Computed properties of HfTi2MoSi8 (Pm)

HfTi2MoSi8 was built from HfTi2NbSi8 (Pm; itself made from TiSi2 by substitution) by replacing Nb by Mo.

How was it computed?
VASP relaxed the cell in r2SCAN, with PBE PAW potentials (Si, Ti_sv, Mo_sv, Hf_pv), a 500 eV cutoff, Gaussian smearing of 0.1 eV. A copy was also relaxed with PBEsol (GPAW) and the machine-learned potential PET-OMAD-S.

Computing times, on virtual CPUs of a shared AMD EPYC server
Method | k-points | One run
r2SCAN (VASP) | 5×9×5 | not given
PBEsol (GPAW) | 5×9×5 | 1.9 min on 6 CPUs
SCAN (VASP) | 5×9×5 | not given
PET-OMAD-S | n/a | under 1 s on 1 CPU
One run is the wall time to compute the 12-atom cell from scratch, at fixed geometry with those k-points, plus any analysis of its bands, orbitals and charges, which differs between methods.

The density of states is a broadened average over interpolated bands, and can be 20% or more from the value at the Fermi level itself.

Where are the atoms?
The crystal is monoclinic (Pm). Its primitive cell in POSCAR format:
HfTi2MoSi8
1.0
-7.18 0 -0.0466
0 3.5738 0
1.7879 0 -6.8387
Si Ti Mo Hf
8 2 1 1
Direct
0.1029 0.5 0.7603
0.8738 0 0.714
0.5065 0.5 0.6275
0.5112 0 0.8768
0.1052 0.5 0.2916
0.8772 0 0.2241
0.5064 0.5 0.1253
0.5058 0 0.3776
0.7917 0.5 0.9474
0.7848 0.5 0.4464
0.2296 0 0.5588
0.2049 0 0.0502

What does the calculation predict?
Formation energy (eV/atom): r2SCAN gives −0.420, PBEsol gives −0.538, PET-OMAD-S gives −0.565
Volume per atom (Å³): r2SCAN gives 14.65, PBEsol gives 14.44, PET-OMAD-S gives 14.34
Bulk modulus (GPa): PET-OMAD-S gives 142
Density of states within 0.4 eV of E_F (states/eV per atom): r2SCAN gives 0.40, PBEsol gives 0.44

It has no band gap in r2SCAN, and the states at the Fermi level are mainly Ti d and Mo d.

What is known of its stability?
At 0 K, PET-OMAD-S finds it unstable, with imaginary vibration in a supercell of 24 atoms (down to 61i cm⁻¹).